Relaxed structures: TaPtS3Se

In TaPtS3Se, every Ta atom was replaced by Nb, W or Re. Each began in the structure of TaPtS3Se, and the atoms and the lattice relaxed within its symmetry.

TaPtS3Se (P3m1), relaxed in rVV10 (our DFT code):
{"group": "P3m1", "cell": {"a": 3.548, "c": 11.359}, "sites": [["Pt", "1b", "1/3", "2/3", 0.9962], ["S", "1a", 0, 0, 0.8832], ["S", "1c", "2/3", "1/3", 0.1093], ["S", "1c", "2/3", "1/3", 0.6384], ["Se", "1a", 0, 0, 0.3628], ["Ta", "1b", "1/3", "2/3", 0.5101]]}

TaPtS3Se (P3m1), relaxed in vdW-DF3-opt2 (Quantum ESPRESSO):
{"group": "P3m1", "cell": {"a": 3.495, "c": 11.201}, "sites": [["Pt", "1b", "1/3", "2/3", 0.9957], ["S", "1a", 0, 0, 0.8821], ["S", "1c", "2/3", "1/3", 0.1093], ["S", "1c", "2/3", "1/3", 0.6404], ["Se", "1a", 0, 0, 0.3625], ["Ta", "1b", "1/3", "2/3", 0.51]]}

NbPtS3Se (P3m1), relaxed in rVV10 (our DFT code):
{"group": "P3m1", "cell": {"a": 3.55, "c": 11.292}, "sites": [["Nb", "1b", "1/3", "2/3", 0.5103], ["Pt", "1b", "1/3", "2/3", 0.9961], ["S", "1a", 0, 0, 0.8825], ["S", "1c", "2/3", "1/3", 0.1097], ["S", "1c", "2/3", "1/3", 0.6403], ["Se", "1a", 0, 0, 0.3611]]}

WPtS3Se (P3m1), unstable to distortion according to a learned potential, relaxed in rVV10 (our DFT code):
{"group": "P3m1", "cell": {"a": 3.499, "c": 11.304}, "sites": [["Pt", "1b", "1/3", "2/3", 0.995], ["S", "1a", 0, 0, 0.879], ["S", "1c", "2/3", "1/3", 0.1113], ["S", "1c", "2/3", "1/3", 0.6373], ["Se", "1a", 0, 0, 0.3654], ["W", "1b", "1/3", "2/3", 0.512]]}

WPtS3Se (P3m1), unstable to distortion according to a learned potential, relaxed in vdW-DF3-opt2 (Quantum ESPRESSO):
{"group": "P3m1", "cell": {"a": 3.444, "c": 11.134}, "sites": [["Pt", "1b", "1/3", "2/3", 0.994], ["S", "1a", 0, 0, 0.877], ["S", "1c", "2/3", "1/3", 0.1113], ["S", "1c", "2/3", "1/3", 0.6399], ["Se", "1a", 0, 0, 0.3654], ["W", "1b", "1/3", "2/3", 0.5124]]}

RePtS3Se (P3m1), spin-polarized, unstable to distortion according to a learned potential, relaxed in r2SCAN+rVV10 (our DFT code):
{"group": "P3m1", "cell": {"a": 3.492, "c": 10.879}, "sites": [["Pt", "1b", "1/3", "2/3", 0.9941], ["Re", "1b", "1/3", "2/3", 0.5142], ["S", "1a", 0, 0, 0.8782], ["S", "1c", "2/3", "1/3", 0.1101], ["S", "1c", "2/3", "1/3", 0.6317], ["Se", "1a", 0, 0, 0.3717]]}

RePtS3Se (P3m1), spin-polarized, unstable to distortion according to a learned potential, relaxed in rVV10 (our DFT code):
{"group": "P3m1", "cell": {"a": 3.56, "c": 10.813}, "sites": [["Pt", "1b", "1/3", "2/3", 0.9955], ["Re", "1b", "1/3", "2/3", 0.5135], ["S", "1a", 0, 0, 0.8773], ["S", "1c", "2/3", "1/3", 0.1136], ["S", "1c", "2/3", "1/3", 0.6323], ["Se", "1a", 0, 0, 0.3678]]}

RePtS3Se (P3m1), held on the lattice of TaPtS3Se, spin-polarized, relaxed in r2SCAN+rVV10 (our DFT code):
{"group": "P3m1", "cell": {"a": 3.489, "c": 11.449}, "sites": [["Pt", "1b", "1/3", "2/3", 0.9916], ["Re", "1b", "1/3", "2/3", 0.5165], ["S", "1a", 0, 0, 0.8809], ["S", "1c", "2/3", "1/3", 0.1025], ["S", "1c", "2/3", "1/3", 0.6285], ["Se", "1a", 0, 0, 0.3799]]}

RePtS3Se (P3m1), held on the lattice of TaPtS3Se, spin-polarized, relaxed in rVV10 (our DFT code):
{"group": "P3m1", "cell": {"a": 3.548, "c": 11.36}, "sites": [["Pt", "1b", "1/3", "2/3", 0.9939], ["Re", "1b", "1/3", "2/3", 0.5148], ["S", "1a", 0, 0, 0.8802], ["S", "1c", "2/3", "1/3", 0.1077], ["S", "1c", "2/3", "1/3", 0.629], ["Se", "1a", 0, 0, 0.3744]]}
